Relaxed structures: PbSiC2

In PbSiC2, every Pb atom was replaced by Ge or Sn. Each began in the structure of PbSiC2, and the atoms and the lattice relaxed within its symmetry.

PbSiC2 (P63mc), relaxed in PBEsol (GPAW):
{"group": "P6_3mc", "cell": {"a": 3.386, "c": 11.242}, "sites": [["C", "2a", 0, 0, 0.0212], ["C", "2b", "1/3", "2/3", 0.233], ["Pb", "2b", "1/3", "2/3", 0.437], ["Si", "2a", 0, 0, 0.1848]]}

GeSiC2 (P63mc), relaxed in PBEsol (GPAW):
{"group": "P6_3mc", "cell": {"a": 3.162, "c": 10.349}, "sites": [["C", "2a", 0, 0, 0.0057], ["C", "2b", "1/3", "2/3", 0.2448], ["Ge", "2b", "1/3", "2/3", 0.4382], ["Si", "2a", 0, 0, 0.1874]]}

SnSiC2 (P63mc), relaxed in PBEsol (GPAW):
{"group": "P6_3mc", "cell": {"a": 3.32, "c": 10.924}, "sites": [["C", "2a", 0, 0, 0.0156], ["C", "2b", "1/3", "2/3", 0.2371], ["Si", "2a", 0, 0, 0.1853], ["Sn", "2b", "1/3", "2/3", 0.438]]}

SnSiC2 (P63mc), held on the lattice of PbSiC2, relaxed in PBEsol (GPAW):
{"group": "P6_3mc", "cell": {"a": 3.386, "c": 11.242}, "sites": [["C", "2a", 0, 0, 0.0157], ["C", "2b", "1/3", "2/3", 0.2373], ["Si", "2a", 0, 0, 0.1843], ["Sn", "2b", "1/3", "2/3", 0.4387]]}
